Crystal record: TlCu2BiCl6 (R-3)

The starting structure is a calculated one from the Alexandria database (agm004972223). Relaxed with r2SCAN (GPAW) in place of r2SCAN (VASP), this cell has proportions that differ by 2%, so its geometry is uncertain.

How was it computed?
r2SCAN: meta-GGA DFT (VASP), gave the structure
HSE06: hybrid DFT (VASP), relaxed for itself
PBEsol: plane-wave DFT (GPAW), relaxed for itself
SevenNet-0: machine-learned potential, relaxed for itself

Computing times, on virtual CPUs of a shared Intel Xeon server
Method | k-points | One run
r2SCAN (VASP) | 4×4×4 | not given
r2SCAN (GPAW) | 4×4×4 | 8.8 min on 6 CPUs
PBEsol (GPAW) | 4×4×4 | 2.2 min on 2 CPUs
rSCAN (GPAW) | 4×4×4 | 6.9 min on 2 CPUs
MS-PBEl (VASP) | 4×4×4 | not given
HSE06 (VASP) | 3×3×3 | not given
DD-r2SCANH (VASP) | 3×3×3 | not given
SevenNet-0 | n/a | under 1 s on 1 CPU
One run is the wall time to compute the 10-atom cell from scratch, at fixed geometry with those k-points, plus any analysis of its bands, orbitals and charges, which differs between methods. One run of DD-r2SCANH (VASP) leaves out the run for its permittivity. Semilocal runs correct the energies, forces and stresses of HSE06 (VASP) for a coarse k-mesh, and a single run's time leaves them out.

Spin-orbit coupling is left out of the properties listed below, though the crystal holds Bi and Tl. The HSE06 k-mesh is coarse, which can put its gap about 0.05 eV off.

Where are the atoms?
{"space_group": "R-3 (No. 148, hexagonal axes)", "abc_angstrom": [6.91, 6.91, 21.463], "angles": [90, 90, 120], "sites": [["Cl", "18f", 0.021, 0.3305, 0.2397], ["Cu", "6c", 0, 0, 0.2337], ["Tl", "3a", 0, 0, 0], ["Bi", "3b", 0, 0, 0.5]]}

Tl has 6 Cl at 3.18 Å; Cu has 3 Cl at 2.22 Å; Bi has 6 Cl at 2.74 Å.

What does the calculation predict?
Method | Band gap (eV) | Formation energy (eV/atom) | Volume per atom (Å³) | Bulk modulus (GPa)
r2SCAN | 2.20 | −0.910 | 29.59 | n/a
HSE06 | 3.42 | −0.887 | 30.89 | n/a
PBEsol | 1.96 | −0.777 | 28.71 | n/a
SevenNet-0 | n/a | −0.859 | 30.33 | 20

In r2SCAN the gap is nearly direct; the valence edge is mainly Cu d. Local-orbital PBEsol in the program SIESTA has no result, as it relaxes the crystal to another structure.

What is known of its stability?
At 0 K, SevenNet-0 finds no imaginary vibration in a supercell of 80 atoms.